Relaxed structures: SrIrRh2Ga4

In SrIrRh2Ga4, one Sr atom in 4 was replaced by Na or Ba. All runs used one cell of 32 atoms, in which the atoms and the lattice relaxed.

SrIrRh2Ga4 (R-3m), relaxed in PBEsol:
{"group": "R-3m", "cell": {"a": 4.195, "c": 27.558}, "sites": [["Ga", "6c", 0, 0, 0.1328], ["Ga", "6c", 0, 0, 0.407], ["Ir", "3b", 0, 0, 0.5], ["Rh", "6c", 0, 0, 0.2299], ["Sr", "3a", 0, 0, 0]]}

SrIrRh2Ga4 (R-3m), relaxed in r2SCAN+SOC:
{"group": "R-3m", "cell": {"a": 4.208, "c": 27.955}, "sites": [["Ga", "6c", 0, 0, 0.1334], ["Ga", "6c", 0, 0, 0.4083], ["Ir", "3b", 0, 0, 0.5], ["Rh", "6c", 0, 0, 0.2297], ["Sr", "3a", 0, 0, 0]]}

SrIrRh2Ga4 (R-3m), relaxed in HSE06:
{"group": "R-3m", "cell": {"a": 4.204, "c": 28.051}, "sites": [["Ga", "6c", 0, 0, 0.1337], ["Ga", "6c", 0, 0, 0.4087], ["Ir", "3b", 0, 0, 0.5], ["Rh", "6c", 0, 0, 0.2292], ["Sr", "3a", 0, 0, 0]]}

Na substituting for Sr in SrIrRh2Ga4 (R-3m), 1 in 4, relaxed in r2SCAN:
{"group": "R-3m", "cell": {"a": 8.383, "c": 27.962}, "sites": [["Ga", "6c", 0, 0, 0.1342], ["Ga", "6c", 0, 0, 0.4076], ["Ga", "18h", 0.0007, 0.5004, 0.8671], ["Ga", "18h", 0.0089, 0.5044, 0.5919], ["Ir", "3b", 0, 0, 0.5], ["Ir", "9d", 0, 0.5, 0.5], ["Na", "3a", 0, 0, 0], ["Rh", "6c", 0, 0, 0.2329], ["Rh", "18h", 0.0003, 0.5001, 0.2293], ["Sr", "9e", 0, 0.5, 0]]}

Na substituting for Sr in SrIrRh2Ga4 (R-3m), 1 in 4, relaxed in PBEsol:
{"group": "R-3m", "cell": {"a": 8.366, "c": 27.538}, "sites": [["Ga", "6c", 0, 0, 0.1337], ["Ga", "6c", 0, 0, 0.4066], ["Ga", "18h", 0.0008, 0.5004, 0.8676], ["Ga", "18h", 0.0088, 0.5044, 0.5932], ["Ir", "3b", 0, 0, 0.5], ["Ir", "9d", 0, 0.5, 0.5], ["Na", "3a", 0, 0, 0], ["Rh", "6c", 0, 0, 0.2332], ["Rh", "18h", 0.0003, 0.5002, 0.2297], ["Sr", "9e", 0, 0.5, 0]]}

Na substituting for Sr in SrIrRh2Ga4 (R-3m), 1 in 4, relaxed in r2SCAN+SOC:
{"group": "R-3m", "cell": {"a": 8.385, "c": 27.955}, "sites": [["Ga", "6c", 0, 0, 0.1341], ["Ga", "6c", 0, 0, 0.4078], ["Ga", "18h", 0.0009, 0.5004, 0.867], ["Ga", "18h", 0.0088, 0.5044, 0.5919], ["Ir", "3b", 0, 0, 0.5], ["Ir", "9d", 0, 0.5, 0.5], ["Na", "3a", 0, 0, 0], ["Rh", "6c", 0, 0, 0.2329], ["Rh", "18h", 0.0004, 0.5002, 0.2294], ["Sr", "9e", 0, 0.5, 0]]}

Na substituting for Sr in SrIrRh2Ga4 (R-3m), 1 in 4, relaxed in HSE06:
{"group": "R-3m", "cell": {"a": 8.378, "c": 28.033}, "sites": [["Ga", "6c", 0, 0, 0.1346], ["Ga", "6c", 0, 0, 0.408], ["Ga", "18h", 0.0005, 0.5002, 0.8668], ["Ga", "18h", 0.0095, 0.5048, 0.5914], ["Ir", "3b", 0, 0, 0.5], ["Ir", "9d", 0, 0.5, 0.5], ["Na", "3a", 0, 0, 0], ["Rh", "6c", 0, 0, 0.2328], ["Rh", "18h", 0, 0.5, 0.229], ["Sr", "9e", 0, 0.5, 0]]}

Ba substituting for Sr in SrIrRh2Ga4 (R-3m), 1 in 4, relaxed in r2SCAN:
{"group": "R-3m", "cell": {"a": 8.424, "c": 28.306}, "sites": [["Ba", "3a", 0, 0, 0], ["Ga", "6c", 0, 0, 0.133], ["Ga", "6c", 0, 0, 0.4093], ["Ga", "18h", 0.0005, 0.5002, 0.134], ["Ga", "18h", 0.0034, 0.5017, 0.4095], ["Ir", "3b", 0, 0, 0.5], ["Ir", "9d", 0, 0.5, 0.5], ["Rh", "6c", 0, 0, 0.2277], ["Rh", "18h", 0.0007, 0.5004, 0.2287], ["Sr", "9e", 0, 0.5, 0]]}

Ba substituting for Sr in SrIrRh2Ga4 (R-3m), 1 in 4, relaxed in PBEsol:
{"group": "R-3m", "cell": {"a": 8.401, "c": 27.886}, "sites": [["Ba", "3a", 0, 0, 0], ["Ga", "6c", 0, 0, 0.1325], ["Ga", "6c", 0, 0, 0.408], ["Ga", "18h", 0.0005, 0.5002, 0.1333], ["Ga", "18h", 0.0031, 0.5015, 0.4083], ["Ir", "3b", 0, 0, 0.5], ["Ir", "9d", 0, 0.5, 0.5], ["Rh", "6c", 0, 0, 0.2282], ["Rh", "18h", 0.0007, 0.5003, 0.2291], ["Sr", "9e", 0, 0.5, 0]]}

Ba substituting for Sr in SrIrRh2Ga4 (R-3m), 1 in 4, relaxed in r2SCAN+SOC:
{"group": "R-3m", "cell": {"a": 8.426, "c": 28.299}, "sites": [["Ba", "3a", 0, 0, 0], ["Ga", "6c", 0, 0, 0.133], ["Ga", "6c", 0, 0, 0.4093], ["Ga", "18h", 0.0006, 0.5003, 0.134], ["Ga", "18h", 0.0035, 0.5017, 0.4096], ["Ir", "3b", 0, 0, 0.5], ["Ir", "9d", 0, 0.5, 0.5], ["Rh", "6c", 0, 0, 0.2277], ["Rh", "18h", 0.0006, 0.5003, 0.2288], ["Sr", "9e", 0, 0.5, 0]]}

Ba substituting for Sr in SrIrRh2Ga4 (R-3m), 1 in 4, relaxed in HSE06:
{"group": "R-3m", "cell": {"a": 8.415, "c": 28.409}, "sites": [["Ba", "3a", 0, 0, 0], ["Ga", "6c", 0, 0, 0.1333], ["Ga", "6c", 0, 0, 0.4099], ["Ga", "18h", 0.0003, 0.5002, 0.1343], ["Ga", "18h", 0.0031, 0.5016, 0.4099], ["Ir", "3b", 0, 0, 0.5], ["Ir", "9d", 0, 0.5, 0.5], ["Rh", "6c", 0, 0, 0.2272], ["Rh", "18h", 0.0009, 0.5005, 0.2284], ["Sr", "9e", 0, 0.5, 0]]}
